MoSiO2 (P3m1)

This crystal was modelled from MoSnO2 (P3m1) by replacing Sn by Si.

VASP relaxed the cell in r2SCAN+rVV10, with PBE PAW potentials (O, Si, Mo_sv), a 520 eV cutoff, Gaussian smearing of 0.1 eV. That geometry also served for the hybrid HSE06 (VASP) and RPA@r2SCAN (VASP). A copy was also relaxed with rev-vdW-DF2 (VASP).

Computing times, on virtual CPUs of a shared Intel Xeon server
Method | k-points | One run
r2SCAN+rVV10 (VASP) | 14×14×5 | not given
rev-vdW-DF2 (VASP) | 14×14×5 | not given
r2SCAN+rVV10 (VASP, second run) | 14×14×5 | not given
HSE06 (VASP) | 12×12×4 | not given
RPA@r2SCAN (VASP) | n/a | not given
PBEsol+DMFT (w2dynamics) | 24×24×8 | 11 min on 8 CPUs
One run is the wall time to compute the 4-atom cell from scratch, at fixed geometry with those k-points, plus any analysis of its bands, orbitals and charges, which differs between methods. HSE06 (VASP) takes its exact exchange from every second k-point along each axis. The RPA's time for a cell covers about twenty starts of its program, on the primitive cell and several k-meshes, which count as one run. DMFT's k-points and times are for primitive cells, which can have fewer atoms, and one run covers its bands and all the iterations of its loop.

A machine-learned potential finds that this structure, once disturbed, distorts and gains at least 53 meV per atom. The RPA's numerical error is about 5 meV per atom in a crystal with a clear gap and 15 in one without, or at times three times that, so it doesn't resolve smaller differences. Optical values are for the mean permittivity over polarisations, from direct transitions, broadened by 0.1 eV or more, and lack excitons, local fields and phonons. They have a k-mesh of their own (26×26×10), which can leave them a few per cent off. Free electrons have Gaussian fillings of 0.2 eV here, and an assumed damping of 0.1 eV. In tests on known metals, the reflectance of orange or red light was typically 5 points off, but up to 30 in coloured ones such as copper and gold. In tests on known crystals, the index and extinction at 193 nm were typically 0.1 off, and at times 0.6. The Fermi velocity is from interpolated bands, which at times puts it 10 to 20% too low. HSE06 tends to make a metal's bands too wide and its moments too large, so a GGA is often nearer to measurement. The density of states is a broadened average over interpolated bands, and can be 20% or more from the value at the Fermi level itself.

The crystal is trigonal (P3m1). Its primitive cell in POSCAR format:
MoSiO2
1.0
2.7413 0 0
-1.3706 2.374 0
0 0 7.035
O Mo Si
2 1 1
Direct
0 0 0.2665
0.6667 0.3333 0.6651
0.3333 0.6667 0.4787
0 0 0.0221

Property | r2SCAN+rVV10 | HSE06 | rev-vdW-DF2 | RPA@r2SCAN
Formation energy (eV/atom) | −1.329 | n/a | −1.357 | −1.199
Volume per atom (Å³) | 11.45 | n/a | 11.55 | n/a
Reflectance at 589 nm (%) | 77.3 | n/a | 74.5 | n/a
Refractive index at 589 nm | 1.11 | n/a | 1.21 | n/a
Extinction coefficient at 193 nm | 1.34 | n/a | 1.60 | n/a
Density of states at E_F (states/eV per atom) | 0.34 | 0.20 | 0.37 | n/a
Mean Fermi velocity (10⁵ m/s) | 5.5 | 7.4 | 5.3 | n/a

It has no band gap in r2SCAN+rVV10. It has none in HSE06 either. Dynamical mean-field theory (PBEsol+DMFT in w2dynamics; U = 3.7 eV and J = 0.53 eV on Mo d; a static U of 8 eV on O p) describes the paramagnet at 600 K. Such results depend on U and J, and some true Mott insulators stay metals. The paramagnet is a Fermi liquid. It has a mass enhancement of 1.1 and no large unscreened d moment.